Tetragonal Cs2CoF5 from first principles

The starting structure is a calculated one, made by putting other elements into a structure from the Materials Project or the Crystallography Open Database and relaxing it with the learned potential PET-OMat.

r2SCAN: meta-GGA DFT (our DFT code), gave the structure
PBEsol: plane-wave DFT (our DFT code), relaxed for itself
PET-OMat-S: machine-learned potential, relaxed for itself

Computing times, on virtual CPUs of a shared AMD EPYC server
Method | k-points | One run
r2SCAN (our DFT code) | 5×5×5 | 1.7 min on 1 CPU
r2SCAN (VASP) | 5×5×5 | not given
PBEsol (our DFT code) | 5×5×5 | 43 s on 1 CPU
MS1 (VASP) | 5×5×5 | not given
r2SCAN+rVV10 (our DFT code) | 5×5×5 | 38 s on 2 CPUs
PET-OMat-S | n/a | under 1 s on 1 CPU
PBEsol+DMFT (w2dynamics) | 8×6×6 | not given
One run is the wall time to compute the 16-atom cell from scratch, at fixed geometry with those k-points, plus any analysis of its bands, orbitals and charges, which differs between methods. DMFT's k-points and times are for primitive cells, which can have fewer atoms, and one run covers its bands and all the iterations of its loop.

r2SCAN often misses the gap of magnetic compounds like this one. The density of states is a broadened average over interpolated bands, and can be 20% or more from the value at the Fermi level itself. Bulk Cs2CoF5 was computed with one antiparallel order, which can lower its symmetry. At its relaxed geometry under PBEsol, the parallel order ends about 55 meV per magnetic atom higher, and no other order was tried.

data_Cs2CoF5
_symmetry_space_group_name_H-M 'P4/mmm'
_symmetry_Int_Tables_number 123
_cell_length_a 6.521
_cell_length_b 6.521
_cell_length_c 4.027
_cell_angle_alpha 90
_cell_angle_beta 90
_cell_angle_gamma 90
loop_
_atom_site_label
_atom_site_fract_x
_atom_site_fract_y
_atom_site_fract_z
F1 0 0 0.5
F2 0.2049 0.2049 0
Co1 0 0 0
Cs1 0 0.5 0.5

At 0 K, PBEsol finds no imaginary vibration at the zone centre.

Method | Formation energy (eV/atom) | Volume per atom (Å³) | Bulk modulus (GPa) | Density of states within 0.4 eV of E_F (states/eV per atom)
r2SCAN | −2.656 | 21.41 | n/a | 0.35
PBEsol | −2.351 | 20.93 | 25 | 0.51
PET-OMat-S | n/a | 21.76 | 22 | n/a

It has no band gap in r2SCAN, and the states at the Fermi level are mainly Co d. Local-orbital LDA in the program SIESTA disagrees on the density of states within 0.4 eV of E_F, giving 0.71 states/eV per atom. The hybrid HSE06 in our DFT code has no result, as its electronic state failed the program's own checks. The hybrid HSE06 in the program VASP has no result, as it failed a test of convergence. Dynamical mean-field theory (PBEsol+DMFT in w2dynamics; U = 8.1 eV and J = 0.88 eV on Co d; a static U of 12 eV on F p) describes the paramagnet at 600 K. Such results depend on U and J, and a gap is typically 0.6 eV off. The paramagnet is an insulator, whose states are 75% Co d just below the gap and 98% just above. It has a gap of about 4.3 eV and unscreened d moments of up to 3.8 μB.